Relaxed structures: Rb2ScGaBr6

In Rb2ScGaBr6, every Sc atom was replaced by Y or Lu. Each began in the structure of Rb2ScGaBr6, and the atoms and the lattice relaxed within its symmetry.

Rb2ScGaBr6 (R-3), relaxed in PBEsol (our DFT code):
{"group": "R-3", "cell": {"a": 7.932, "c": 18.346}, "sites": [["Br", "18f", 0.0287, 0.4465, 0.7489], ["Ga", "3b", 0, 0, 0.5], ["Rb", "6c", 0, 0, 0.246], ["Sc", "3a", 0, 0, 0]]}

Rb2ScGaBr6 (R-3), relaxed in LDA (GPAW):
{"group": "R-3", "cell": {"a": 7.825, "c": 17.555}, "sites": [["Br", "18f", 0.0295, 0.4403, 0.7512], ["Ga", "3b", 0, 0, 0.5], ["Rb", "6c", 0, 0, 0.2513], ["Sc", "3a", 0, 0, 0]]}

Rb2ScGaBr6 (R-3), relaxed in vdW-DF3-opt1 (Quantum ESPRESSO):
{"group": "R-3", "cell": {"a": 7.959, "c": 17.953}, "sites": [["Br", "18f", 0.0306, 0.4415, 0.7502], ["Ga", "3b", 0, 0, 0.5], ["Rb", "6c", 0, 0, 0.2515], ["Sc", "3a", 0, 0, 0]]}

Rb2ScGaBr6 (R-3), relaxed in HSE06 (our DFT code):
{"group": "R-3", "cell": {"a": 8.088, "c": 18.883}, "sites": [["Br", "18f", 0.033, 0.4471, 0.7474], ["Ga", "3b", 0, 0, 0.5], ["Rb", "6c", 0, 0, 0.2429], ["Sc", "3a", 0, 0, 0]]}

Rb2ScGaBr6 (R-3), relaxed in WC (SIESTA):
{"group": "R-3", "cell": {"a": 7.97, "c": 18.192}, "sites": [["Br", "18f", 0.0308, 0.4461, 0.7497], ["Ga", "3b", 0, 0, 0.5], ["Rb", "6c", 0, 0, 0.2474], ["Sc", "3a", 0, 0, 0]]}

Rb2YGaBr6 (R-3), relaxed in PBEsol (our DFT code):
{"group": "R-3", "cell": {"a": 8.109, "c": 18.794}, "sites": [["Br", "18f", 0.024, 0.4321, 0.7514], ["Ga", "3b", 0, 0, 0.5], ["Rb", "6c", 0, 0, 0.2392], ["Y", "3a", 0, 0, 0]]}

Rb2YGaBr6 (R-3), relaxed in LDA (GPAW):
{"group": "R-3", "cell": {"a": 8.015, "c": 17.772}, "sites": [["Br", "18f", 0.0243, 0.4256, 0.754], ["Ga", "3b", 0, 0, 0.5], ["Rb", "6c", 0, 0, 0.2498], ["Y", "3a", 0, 0, 0]]}

Rb2YGaBr6 (R-3), relaxed in vdW-DF3-opt1 (Quantum ESPRESSO):
{"group": "R-3", "cell": {"a": 8.154, "c": 18.159}, "sites": [["Br", "18f", 0.0252, 0.4267, 0.7529], ["Ga", "3b", 0, 0, 0.5], ["Rb", "6c", 0, 0, 0.2513], ["Y", "3a", 0, 0, 0]]}

Rb2YGaBr6 (R-3), relaxed in HSE06 (our DFT code):
{"group": "R-3", "cell": {"a": 8.262, "c": 19.365}, "sites": [["Br", "18f", 0.0282, 0.433, 0.75], ["Ga", "3b", 0, 0, 0.5], ["Rb", "6c", 0, 0, 0.2365], ["Y", "3a", 0, 0, 0]]}

Rb2LuGaBr6 (R-3), relaxed in LDA (GPAW):
{"group": "R-3", "cell": {"a": 7.962, "c": 17.666}, "sites": [["Br", "18f", 0.0271, 0.4302, 0.7533], ["Ga", "3b", 0, 0, 0.5], ["Lu", "3a", 0, 0, 0], ["Rb", "6c", 0, 0, 0.2504]]}

Rb2LuGaBr6 (R-3), relaxed in HSE06 (our DFT code):
{"group": "R-3", "cell": {"a": 8.22, "c": 19.198}, "sites": [["Br", "18f", 0.0301, 0.4367, 0.7492], ["Ga", "3b", 0, 0, 0.5], ["Lu", "3a", 0, 0, 0], ["Rb", "6c", 0, 0, 0.2385]]}

Rb2LuGaBr6 (R-3), relaxed in WC (SIESTA):
{"group": "R-3", "cell": {"a": 8.105, "c": 18.365}, "sites": [["Br", "18f", 0.0284, 0.436, 0.7518], ["Ga", "3b", 0, 0, 0.5], ["Lu", "3a", 0, 0, 0], ["Rb", "6c", 0, 0, 0.2452]]}

Rb2YGaBr6 (R-3), held on the lattice of Rb2ScGaBr6, relaxed in r2SCAN (our DFT code):
{"group": "R-3", "cell": {"a": 8.039, "c": 18.594}, "sites": [["Br", "18f", 0.0202, 0.4285, 0.7513], ["Ga", "3b", 0, 0, 0.5], ["Rb", "6c", 0, 0, 0.2512], ["Y", "3a", 0, 0, 0]]}

Rb2YGaBr6 (R-3), held on the lattice of Rb2ScGaBr6, relaxed in PBEsol (our DFT code):
{"group": "R-3", "cell": {"a": 7.932, "c": 18.348}, "sites": [["Br", "18f", 0.0191, 0.4278, 0.7519], ["Ga", "3b", 0, 0, 0.5], ["Rb", "6c", 0, 0, 0.2504], ["Y", "3a", 0, 0, 0]]}

Rb2YGaBr6 (R-3), held on the lattice of Rb2ScGaBr6, relaxed in LDA (GPAW):
{"group": "R-3", "cell": {"a": 7.826, "c": 17.548}, "sites": [["Br", "18f", 0.0202, 0.4216, 0.7544], ["Ga", "3b", 0, 0, 0.5], ["Rb", "6c", 0, 0, 0.2598], ["Y", "3a", 0, 0, 0]]}

Rb2YGaBr6 (R-3), held on the lattice of Rb2ScGaBr6, relaxed in HSE06 (our DFT code):
{"group": "R-3", "cell": {"a": 8.089, "c": 18.88}, "sites": [["Br", "18f", 0.0228, 0.4295, 0.7505], ["Ga", "3b", 0, 0, 0.5], ["Rb", "6c", 0, 0, 0.2452], ["Y", "3a", 0, 0, 0]]}
